Monoclinic NaHgSe from first principles

The starting structure is a calculated one from the Alexandria database (agm005692373).

HSE06: hybrid DFT (our DFT code), gave the structure
G0W0@r2SCAN: many-body GW (VASP), at the HSE06 geometry
r2SCAN: meta-GGA DFT (our DFT code), relaxed for itself
r2SCAN+SOC: meta-GGA DFT (our DFT code), at the HSE06 geometry

Computing times, on virtual CPUs of a shared AMD EPYC server
Method | k-points | One run
HSE06 (our DFT code) | 6×6×3 | 77 s on 2 CPUs
HSE06 (VASP) | 4×4×2 | not given
r2SCAN (our DFT code) | 6×6×3 | 46 s on 1 CPU
r2SCAN-L (VASP) | 6×6×3 | not given
r2SCAN+SOC (our DFT code) | 6×6×3 | 66 s on 2 CPUs
HSE12 (our DFT code) | 4×4×2 | 51 s on 1 CPU
G0W0@r2SCAN (VASP) | 4×4×2 | not given
One run is the wall time to compute the 6-atom cell from scratch, at fixed geometry with those k-points, plus any analysis of its bands, orbitals and charges, which differs between methods. Semilocal runs correct the energies, forces and stresses of HSE06 (VASP) and HSE12 (our DFT code) for a coarse k-mesh, and a single run's time leaves them out.

The G0W0@r2SCAN gap is rough, as its basis and k-mesh aren't fully converged.

The crystal is monoclinic (C2/m). Its primitive cell in extended XYZ format, in Å:
6
Lattice="3.7761 -2.6832 0.0531 3.7761 2.6832 0.0531 0.1275 0 9.1204" pbc="T T T"
Na 1.755 0 1.178
Na 5.925 0 8.049
Se 1.248 0 7.387
Se 6.431 0 1.839
Hg 2.992 0 5.607
Hg 4.687 0 3.619

Na has 4 Se at 2.89 to 2.98 Å.

Property | Method and value
Band gap (eV) | HSE06 gives 2.27, G0W0@r2SCAN gives 2.66, r2SCAN gives 1.68, r2SCAN+SOC gives 1.90
Formation energy (eV/atom) | HSE06 gives −0.691, r2SCAN gives −0.710
Volume per atom (Å³) | HSE06 gives 30.80, r2SCAN gives 28.62
Harmonic-mean electron mass (m_e) | r2SCAN gives 0.362, r2SCAN+SOC gives 0.249
Harmonic-mean hole mass (m_e) | r2SCAN gives 0.57, r2SCAN+SOC gives 0.66

In HSE06 the gap is direct; the valence edge is mainly Se p.

At 0 K, PBEsol in our DFT code finds no imaginary vibration at the zone centre.